Computed properties of NbSn3S6Se2 (Cm)

This crystal was derived from TiSn3S6Se2 (Cm; itself made from SnS2 by substitution) by replacing Ti by Nb.

Structure relaxed by PBEsol in the program GPAW. Relaxed separately: the machine-learned potential MACE-MPA-0.

Computing times, on virtual CPUs of a shared server
Method | k-points | One run
PBEsol (GPAW) | 5×5×5 | 2.6 min on 8 CPUs
MACE-MPA-0 | n/a | under 1 s on 1 CPU
One run is the wall time to compute the 12-atom cell from scratch, at fixed geometry with those k-points, plus any analysis of its bands, orbitals and charges, which differs between methods.

The density of states is a broadened average over interpolated bands, and can be 20% or more from the value at the Fermi level itself. The orbitals' densities at the program's own Fermi level add up to more than the PBEsol density of states. Two such values in three are over 10% too low, and some by half. The formation energy's elemental references include the S8 molecule.

Property | Method and value
Formation energy (eV/atom) | PBEsol gives −0.522, MACE-MPA-0 gives −0.505
Volume per atom (Å³) | PBEsol gives 23.64, MACE-MPA-0 gives 24.53
Bulk modulus (GPa) | MACE-MPA-0 gives 34
Density of states within 0.4 eV of E_F (states/eV per atom) | PBEsol gives 0.28

It has no band gap in PBEsol.

At 0 K, MACE-MPA-0 finds no imaginary vibration at the zone centre.

The crystal is monoclinic (Cm). Its primitive cell in fractional coordinates:
a, b, c = 7.351, 7.351, 7.293 Å; α, β, γ = 119.5°, 119.5°, 61.4°
S 0.6231 0.6231 0.864
S 0.6079 0.1394 0.399
S 0.1394 0.6079 0.399
S 0.119 0.119 0.8645
S 0.1398 0.6042 0.8695
S 0.6042 0.1398 0.8695
Nb 0.3984 0.3984 0.6713
Se 0.63 0.63 0.3633
Se 0.1335 0.1335 0.3551
Sn 0.3667 0.3667 0.1319
Sn 0.3597 0.8782 0.6065
Sn 0.8782 0.3597 0.6065